Relaxed structures: FeMn6Pd

In FeMn6Pd, a fraction x of the Fe atoms was replaced by Ni. Every composition used one cell of 16 atoms with 2 of these sites, and the atoms and the lattice relaxed.

FeMn6Pd (Pmm2), spin-polarized, relaxed in r2SCAN (doubtful):
{"group": "Pmm2", "cell": {"a": 2.769, "b": 8.623, "c": 4.923}, "sites": [["Fe", "1b", 0, 0.5, 0.3291], ["Mn", "1a", 0, 0, 0.3399], ["Mn", "1c", 0.5, 0, 0.8384], ["Mn", "2g", 0, 0.253, 0.6566], ["Mn", "2h", 0.5, 0.2461, 0.1669], ["Pd", "1d", 0.5, 0.5, 0.8456]]}

NiMn6Pd (Pmm2), spin-polarized, relaxed in PBEsol (doubtful):
{"group": "Pmm2", "cell": {"a": 2.53, "b": 8.078, "c": 4.301}, "sites": [["Mn", "1a", 0, 0, 0.3246], ["Mn", "1c", 0.5, 0, 0.8234], ["Mn", "2g", 0, 0.2356, 0.6646], ["Mn", "2h", 0.5, 0.2429, 0.1784], ["Ni", "1b", 0, 0.5, 0.3339], ["Pd", "1d", 0.5, 0.5, 0.832]]}
